Relaxed structures: CdZn2STe2

In CdZn2STe2, one S atom in 5 was replaced by Cl or Br. All runs used one cell of 30 atoms, in which the atoms and the lattice relaxed.

CdZn2STe2 (Imm2), relaxed in r2SCAN:
{"group": "Imm2", "cell": {"a": 4.234, "b": 4.293, "c": 18.073}, "sites": [["Cd", "2a", 0, 0, 0.4856], ["S", "2b", 0, 0.5, 0.4072], ["Te", "2b", 0, 0.5, 0.0869], ["Te", "2b", 0, 0.5, 0.7575], ["Zn", "2a", 0, 0, 0.171], ["Zn", "2a", 0, 0, 0.8417]]}

CdZn2STe2 (Imm2), relaxed in PBEsol:
{"group": "Imm2", "cell": {"a": 4.198, "b": 4.256, "c": 17.93}, "sites": [["Cd", "2a", 0, 0, 0.4856], ["S", "2b", 0, 0.5, 0.4074], ["Te", "2b", 0, 0.5, 0.0868], ["Te", "2b", 0, 0.5, 0.7574], ["Zn", "2a", 0, 0, 0.1709], ["Zn", "2a", 0, 0, 0.842]]}

Cl substituting for S in CdZn2STe2 (Imm2), 1 in 5, relaxed in r2SCAN (doubtful: the cells may differ in a second way, such as a distortion that only some of them made, so their differences needn't come from the stated change):
30
Lattice="-8.6618 4.3226 0.0111 -4.3195 -8.6225 0.0066 6.4785 2.1491 9.0293" pbc="T T T"
Te -8.648 2.135 1.532
Te -4.331 2.16 1.547
Te -4.35 -6.463 1.573
Te -8.65 -2.166 1.582
Te -4.349 -2.127 1.626
Zn -8.652 -4.349 3.108
Zn -4.32 -4.309 3.11
Zn -8.674 -0.001 3.091
Zn -0.02 -0.024 3.058
Zn -4.364 0.062 3.123
Te -2.154 -4.316 4.628
Te -6.528 0.012 4.65
Te -2.173 0.002 4.643
Te 2.147 -0.004 4.605
Te -6.481 -4.324 4.668
Zn -1.588 2.142 6.009
Zn 1.797 -2.144 6.086
Zn -2.222 -2.166 6.168
Zn -6.453 -2.149 6.187
Zn 2.31 2.146 6.155
S 0.087 -6.443 7.324
S -4.333 -2.173 7.329
S -0.155 -2.152 7.382
S 0.251 2.127 7.394
Cl -4.82 2.185 7.482
Cd -0.011 -4.319 8.781
Cd -0.003 -0.016 8.819
Cd -0.008 4.312 8.759
Cd -4.351 -0.134 8.86
Cd 4.272 0.163 8.863

Cl substituting for S in CdZn2STe2 (Imm2), 1 in 5, relaxed in PBEsol (doubtful: the cells may differ in a second way, such as a distortion that only some of them made, so their differences needn't come from the stated change):
30
Lattice="-8.5892 4.2855 0.0128 -4.285 -8.5518 0.007 6.4234 2.1326 8.9496" pbc="T T T"
Te -8.575 2.116 1.518
Te -4.297 2.141 1.528
Te -4.321 -6.409 1.561
Te -8.581 -2.146 1.566
Te -4.316 -2.111 1.608
Zn -0.019 -0.026 3.031
Zn -8.587 -4.312 3.075
Zn -4.286 -4.273 3.083
Zn -8.604 0 3.067
Zn -4.331 0.06 3.093
Te -6.434 -4.279 4.619
Te -2.139 -4.28 4.591
Te -6.475 0.01 4.611
Te -2.157 -0.007 4.595
Te 2.129 -0.003 4.566
Zn -1.575 2.126 5.939
Zn 1.8 -2.127 6.049
Zn -6.404 -2.13 6.141
Zn -2.202 -2.149 6.124
Zn 2.284 2.129 6.105
S 0.08 -6.39 7.265
S -4.3 -2.154 7.27
S -0.151 -2.133 7.326
S 0.24 2.113 7.336
Cl -4.74 2.16 7.41
Cd -0.015 -4.285 8.703
Cd -0.008 -0.014 8.741
Cd -0.011 4.281 8.685
Cd -4.325 -0.137 8.79
Cd 4.233 0.158 8.785

Cl substituting for S in CdZn2STe2 (Imm2), 1 in 5, relaxed in HSE06 (doubtful: the cells may differ in a second way, such as a distortion that only some of them made, so their differences needn't come from the stated change):
30
Lattice="-8.7192 4.3347 0.0199 -4.3538 -8.658 0.0095 6.5159 2.1621 9.0758" pbc="T T T"
Te -8.701 2.135 1.53
Te -4.408 -6.495 1.59
Te -8.717 -2.172 1.583
Te -4.401 -2.127 1.624
Te -4.366 2.166 1.55
Zn -8.723 -4.367 3.122
Zn -4.344 -4.314 3.119
Zn -8.736 -0.003 3.117
Zn -0.008 -0.039 3.069
Zn -4.406 0.064 3.145
Te 2.164 -0.008 4.632
Te -6.526 -4.321 4.677
Te -2.173 -4.326 4.653
Te -6.578 0.008 4.687
Te -2.182 -0.021 4.65
Zn -1.521 2.151 5.927
Zn 1.831 -2.154 6.141
Zn -6.518 -2.156 6.249
Zn -2.233 -2.177 6.229
Zn 2.307 2.159 6.187
S -4.374 -2.175 7.39
S -0.145 -2.162 7.438
S 0.221 2.146 7.434
S 4.406 2.181 7.375
Cl -4.852 2.183 7.581
Cd -0.032 -4.337 8.835
Cd -0.005 4.338 8.812
Cd -0.024 -0.014 8.863
Cd 4.281 0.187 8.949
Cd -4.42 -0.174 8.966

Br substituting for S in CdZn2STe2 (Imm2), 1 in 5, relaxed in r2SCAN:
30
Lattice="-8.6308 4.3262 0 -4.3136 -8.649 0 6.4722 2.1614 9.0812" pbc="T T T"
Te -4.352 -6.475 1.579
Te -8.604 -2.184 1.608
Te -4.34 -2.139 1.608
Te -8.592 2.152 1.579
Te -4.315 2.163 1.561
Zn -8.611 -4.368 3.12
Zn -4.296 -4.312 3.11
Zn -8.649 -0.01 3.11
Zn -4.334 0.046 3.12
Zn 0 0 3.092
Te -6.45 -4.319 4.666
Te -2.157 -4.324 4.659
Te -6.494 -0.003 4.666
Te -2.157 -0.013 4.651
Te 2.157 0.013 4.651
Zn 1.742 -2.152 6.06
Zn -1.742 2.152 6.06
Zn -6.472 -2.161 6.221
Zn -2.236 -2.169 6.205
Zn 2.236 2.169 6.205
S -4.348 -2.2 7.367
S -0.155 -2.149 7.417
S 0.155 2.149 7.417
Br -4.315 2.163 7.421
S 4.348 2.2 7.367
Cd -0.01 -4.317 8.815
Cd 0 0 8.841
Cd 0.01 4.317 8.815
Cd -4.311 -0.225 8.963
Cd 4.311 0.225 8.963

Br substituting for S in CdZn2STe2 (Imm2), 1 in 5, relaxed in PBEsol:
30
Lattice="-8.5563 4.2886 0 -4.275 -8.5711 0 6.4157 2.1413 8.9923" pbc="T T T"
Te -4.278 2.144 1.539
Te -4.313 -6.418 1.559
Te -8.528 -2.161 1.586
Te -4.304 -2.121 1.586
Te -8.518 2.135 1.559
Zn -8.536 -4.326 3.086
Zn -4.258 -4.276 3.078
Zn -8.574 -0.006 3.078
Zn -4.295 0.043 3.086
Zn 0 0 3.065
Te -6.394 -4.282 4.617
Te -2.138 -4.286 4.615
Te -6.437 0 4.617
Te -2.14 -0.012 4.604
Te 2.14 0.012 4.604
Zn 1.769 -2.133 6.038
Zn -1.769 2.133 6.038
Zn -2.218 -2.146 6.145
Zn 2.218 2.146 6.145
Zn -6.416 -2.141 6.151
S 0.04 -6.383 7.296
S -4.315 -2.188 7.296
S -0.157 -2.128 7.348
Br -4.278 2.144 7.33
S 0.157 2.128 7.348
Cd -0.008 -4.272 8.729
Cd 0.008 4.272 8.729
Cd 0 0 8.752
Cd -4.273 -0.224 8.87
Cd 4.273 0.224 8.87
